Relaxed structures: Sn2GeSi3N8

Biaxial strain was applied to Sn2GeSi3N8 in the (010) plane. Positive strain is tensile. Indices refer to the conventional cell of the ordered crystal (Pm). The atoms and the rest of the lattice relaxed, so that the only stress is the imposed one.

Sn2GeSi3N8 (Pm), -1% biaxial strain in the (010) plane, relaxed in PBE (VASP):
{"group": "Pm", "cell": {"a": 7.993, "b": 3.128, "c": 7.997, "beta": 118.04}, "sites": [["Ge", "1b", 0.4223, 0.5, 0.1834], ["N", "1a", 0.3202, 0, 0.6425], ["N", "1a", 0.3656, 0, 0.0394], ["N", "1a", 0.669, 0, 0.618], ["N", "1a", 0.9787, 0, 0.3158], ["N", "1b", 0.2856, 0.5, 0.322], ["N", "1b", 0.6837, 0.5, 0.3358], ["N", "1b", 0.7229, 0.5, 0.0048], ["N", "1b", 0.9838, 0.5, 0.7198], ["Si", "1a", 0.2278, 0, 0.3976], ["Si", "1b", 0.7448, 0.5, 0.573], ["Si", "1b", 0.8458, 0.5, 0.2479], ["Sn", "1a", 0.1497, 0, 0.7637], ["Sn", "1a", 0.6002, 0, 0.8363]]}

Sn2GeSi3N8 (Pm), -2% biaxial strain in the (010) plane, relaxed in PBE (VASP):
{"group": "Pm", "cell": {"a": 7.912, "b": 3.14, "c": 7.916, "beta": 118.04}, "sites": [["Ge", "1b", 0.4229, 0.5, 0.1805], ["N", "1a", 0.3194, 0, 0.6422], ["N", "1a", 0.3692, 0, 0.0365], ["N", "1a", 0.6642, 0, 0.6157], ["N", "1a", 0.98, 0, 0.3176], ["N", "1b", 0.2849, 0.5, 0.3189], ["N", "1b", 0.6848, 0.5, 0.3361], ["N", "1b", 0.7287, 0.5, 0.0049], ["N", "1b", 0.9816, 0.5, 0.7268], ["Si", "1a", 0.2298, 0, 0.3966], ["Si", "1b", 0.7413, 0.5, 0.5737], ["Si", "1b", 0.8487, 0.5, 0.2495], ["Sn", "1a", 0.1452, 0, 0.7611], ["Sn", "1a", 0.5996, 0, 0.8398]]}

Sn2GeSi3N8 (Pm), -3% biaxial strain in the (010) plane, relaxed in PBE (VASP):
{"group": "Pm", "cell": {"a": 7.831, "b": 3.152, "c": 7.835, "beta": 118.04}, "sites": [["Ge", "1b", 0.4234, 0.5, 0.1776], ["N", "1a", 0.3187, 0, 0.642], ["N", "1a", 0.3724, 0, 0.0336], ["N", "1a", 0.6597, 0, 0.6138], ["N", "1a", 0.9811, 0, 0.3191], ["N", "1b", 0.2839, 0.5, 0.3158], ["N", "1b", 0.6859, 0.5, 0.3367], ["N", "1b", 0.7341, 0.5, 0.0049], ["N", "1b", 0.9796, 0.5, 0.7333], ["Si", "1a", 0.2319, 0, 0.3957], ["Si", "1b", 0.7379, 0.5, 0.5746], ["Si", "1b", 0.8517, 0.5, 0.251], ["Sn", "1a", 0.1406, 0, 0.7583], ["Sn", "1a", 0.5991, 0, 0.8436]]}

Sn2GeSi3N8 (Pm), -3% biaxial strain in the (010) plane, other dimensions held, relaxed in PBE (VASP):
{"group": "Pm", "cell": {"a": 7.831, "b": 3.117, "c": 7.835, "beta": 118.04}, "sites": [["Ge", "1b", 0.4241, 0.5, 0.1767], ["N", "1a", 0.319, 0, 0.6418], ["N", "1a", 0.3732, 0, 0.0311], ["N", "1a", 0.6561, 0, 0.6127], ["N", "1a", 0.9828, 0, 0.3224], ["N", "1b", 0.2838, 0.5, 0.3138], ["N", "1b", 0.6859, 0.5, 0.3368], ["N", "1b", 0.7374, 0.5, 0.0066], ["N", "1b", 0.9776, 0.5, 0.7346], ["Si", "1a", 0.233, 0, 0.3957], ["Si", "1b", 0.7364, 0.5, 0.5742], ["Si", "1b", 0.8525, 0.5, 0.2524], ["Sn", "1a", 0.1398, 0, 0.7564], ["Sn", "1a", 0.5985, 0, 0.8445]]}
